Relaxed structures: In5Ga3Se7S

In In5Ga3Se7S, one Ga atom in 6 (site 2 of 3) was replaced by Si or Cd. All runs used one cell of 32 atoms, in which the atoms and the lattice relaxed.

In5Ga3Se7S (P1), relaxed in r2SCAN+D3(BJ):
32
Lattice="0.0014 7.7873 0.0003 1.3191 -3.8937 -6.6233 -16.9451 1.9441 0.0165" pbc="T T T"
Se -8.834 0 -6.389
Se -8.833 3.893 -6.389
S -0.425 -1.952 -5.874
S -0.424 1.942 -5.874
In -4.449 -0.002 -5.525
In -4.448 3.892 -5.525
Ga -13.149 0.001 -4.958
In -1.739 -0.005 -4.976
Ga -13.149 3.895 -4.958
In -1.738 3.889 -4.976
In -10.588 0.001 -4.448
In -10.587 3.895 -4.448
Se -14.444 1.949 -4.067
Se -14.443 5.842 -4.067
Se -6.067 -0.003 -3.428
Se -6.066 3.891 -3.428
Se -9.491 1.948 -3.09
Se -9.491 5.842 -3.09
Se -1.054 -0.006 -2.456
Se -1.054 3.888 -2.455
Ga -5.2 1.945 -2.153
Ga -5.2 5.838 -2.153
Ga -13.796 1.948 -1.647
In -2.619 1.942 -1.63
Ga -13.795 5.841 -1.647
In -2.618 5.835 -1.63
In -11.232 1.947 -1.139
In -11.232 5.84 -1.139
Se -15.09 3.895 -0.757
Se -15.09 7.789 -0.757
Se -6.825 1.945 -0.318
Se -6.824 5.839 -0.318

In5Ga3Se7S (P1), relaxed in rVV10:
32
Lattice="0.0041 7.9602 0.0007 1.3456 -3.98 -6.771 -16.9056 1.9813 0.096" pbc="T T T"
Se -8.723 -0.008 -6.47
Se -8.721 3.973 -6.47
S -0.354 -1.995 -5.995
S -0.352 1.985 -5.994
In -4.444 -0.001 -5.618
In -4.442 3.979 -5.618
In -1.683 -0.004 -5.074
In -1.681 3.976 -5.074
Ga -13.124 -0.005 -5.005
Ga -13.122 3.975 -5.005
In -10.513 -0.005 -4.487
In -10.511 3.975 -4.486
Se -14.452 1.987 -4.095
Se -14.449 5.967 -4.095
Se -6.104 -0.003 -3.482
Se -6.101 3.977 -3.482
Se -9.396 1.985 -3.102
Se -9.394 5.965 -3.101
Se -0.979 -0.006 -2.501
Se -0.976 3.974 -2.501
Ga -5.204 1.988 -2.182
Ga -5.202 5.968 -2.181
In -2.572 1.986 -1.657
In -2.569 5.966 -1.656
Ga -13.78 1.985 -1.619
Ga -13.778 5.965 -1.619
In -11.167 1.983 -1.103
In -11.165 5.963 -1.102
Se -15.111 3.977 -0.711
Se -15.109 7.957 -0.711
Se -6.86 1.989 -0.298
Se -6.858 5.969 -0.297

Si substituting for Ga (site 2 of 3) in In5Ga3Se7S (P1), 1 in 6, relaxed in r2SCAN+D3(BJ):
32
Lattice="-0.0006 7.8848 0.0103 1.3029 -3.9512 -6.6034 -16.8045 1.9724 0.0041" pbc="T T T"
Se -8.734 -0.019 -6.399
Se -8.738 3.937 -6.391
S -0.461 -1.969 -5.851
S -0.371 1.973 -5.801
In -4.396 0.017 -5.536
In -4.392 3.884 -5.532
Ga -13.051 -0.003 -4.964
Ga -13.059 3.942 -4.96
In -1.701 0.021 -4.935
In -1.698 3.924 -4.929
In -10.487 -0.007 -4.45
In -10.494 3.94 -4.446
Se -14.329 1.967 -4.076
Se -14.328 5.914 -4.066
Se -5.996 -0.004 -3.365
Se -5.993 3.933 -3.359
Se -9.398 1.968 -3.113
Se -9.39 5.906 -3.105
Se -1.095 0.014 -2.399
Se -1.102 3.931 -2.391
Si -5.242 1.96 -2.267
Ga -5.184 5.906 -2.089
Ga -13.693 1.975 -1.661
Ga -13.685 5.916 -1.651
In -2.672 1.968 -1.615
In -2.618 5.918 -1.549
In -11.13 1.969 -1.149
In -11.118 5.911 -1.137
Se -14.969 3.947 -0.777
Se -14.97 7.887 -0.775
Se -6.695 1.962 -0.408
Se -6.845 5.907 -0.277

Si substituting for Ga (site 2 of 3) in In5Ga3Se7S (P1), 1 in 6, relaxed in rVV10:
32
Lattice="0.0037 8.0567 0.0106 1.3288 -4.0368 -6.7556 -16.7922 2.0063 0.078" pbc="T T T"
Se -8.649 -0.028 -6.492
Se -8.65 4.015 -6.483
S -0.385 -2.019 -5.975
S -0.309 2.007 -5.918
In -4.384 0.029 -5.65
In -4.378 3.963 -5.645
Ga -13.049 -0.008 -5.021
In -1.636 0.007 -5.019
Ga -13.057 4.025 -5.017
In -1.632 4.012 -5.015
In -10.434 -0.018 -4.497
In -10.44 4.02 -4.493
Se -14.36 2.005 -4.111
Se -14.36 6.041 -4.1
Se -6.034 0.022 -3.431
Se -6.031 3.989 -3.425
Se -9.331 2.003 -3.131
Se -9.309 6.026 -3.124
Se -1.022 0.013 -2.429
Se -1.022 4.011 -2.425
Si -5.265 2.003 -2.277
Ga -5.192 6.032 -2.15
Ga -13.704 2.013 -1.641
In -2.634 2.013 -1.632
Ga -13.691 6.041 -1.632
In -2.578 6.042 -1.571
In -11.091 2.003 -1.12
In -11.072 6.032 -1.112
Se -15.013 4.03 -0.738
Se -15.014 8.053 -0.737
Se -6.745 2.007 -0.38
Se -6.884 6.037 -0.279

Cd substituting for Ga (site 2 of 3) in In5Ga3Se7S (P1), 1 in 6, spin-polarized, relaxed in r2SCAN+D3(BJ):
32
Lattice="0.0167 7.8746 0.006 1.3032 -3.9395 -6.6835 -16.6579 1.9342 0.0566" pbc="T T T"
Se -8.654 -0.031 -6.425
Se -8.644 3.899 -6.421
S -0.451 1.956 -5.95
S -0.329 -1.981 -5.883
In -4.434 -0.07 -5.541
In -4.424 3.994 -5.539
Ga -12.939 -0.028 -4.957
In -1.704 -0.037 -5.021
Ga -12.929 3.91 -4.955
In -1.695 3.954 -5.02
In -10.37 -0.03 -4.449
In -10.36 3.906 -4.446
Se -14.203 1.945 -4.049
Se -14.197 5.88 -4.047
Se -6.047 -0.093 -3.492
Se -6.035 4.022 -3.488
Se -9.298 1.935 -3.092
Se -9.295 5.872 -3.087
Se -0.944 -0.048 -2.506
Se -0.935 3.961 -2.505
Cd -5.087 1.96 -2.162
Ga -5.15 5.9 -2.243
In -2.551 5.897 -1.687
Ga -13.575 1.941 -1.616
In -2.417 1.961 -1.621
Ga -13.574 5.881 -1.614
In -11.006 1.939 -1.109
In -11.007 5.877 -1.108
Se -14.842 3.913 -0.709
Se -14.837 7.852 -0.705
Se -6.63 5.904 -0.275
Se -6.844 1.967 -0.215

Cd substituting for Ga (site 2 of 3) in In5Ga3Se7S (P1), 1 in 6, spin-polarized, relaxed in rVV10:
32
Lattice="0.0211 8.0419 0.0075 1.3141 -4.0237 -6.8312 -16.6892 1.9662 0.0846" pbc="T T T"
Se -8.611 -0.044 -6.553
Se -8.598 3.97 -6.548
S -0.394 1.996 -6.08
S -0.285 -2.024 -6.019
In -4.448 -0.064 -5.649
In -4.435 4.074 -5.646
In -1.665 -0.036 -5.125
In -1.653 4.036 -5.123
Ga -12.981 -0.039 -5.042
Ga -12.97 3.983 -5.041
In -10.359 -0.04 -4.53
In -10.347 3.977 -4.526
Se -14.276 1.977 -4.112
Se -14.268 5.996 -4.109
Se -6.104 -0.096 -3.559
Se -6.089 4.112 -3.556
Se -9.258 1.965 -3.147
Se -9.257 5.986 -3.141
Se -0.894 -0.044 -2.559
Se -0.881 4.039 -2.558
Ga -5.169 6.027 -2.279
Cd -5.132 2.005 -2.209
In -2.425 2.004 -1.66
In -2.516 6.023 -1.717
Ga -13.619 1.972 -1.626
Ga -13.617 5.996 -1.623
In -10.998 1.968 -1.117
In -10.998 5.992 -1.114
Se -14.92 3.987 -0.698
Se -14.916 8.01 -0.695
Se -6.689 6.032 -0.267
Se -6.892 2.011 -0.198
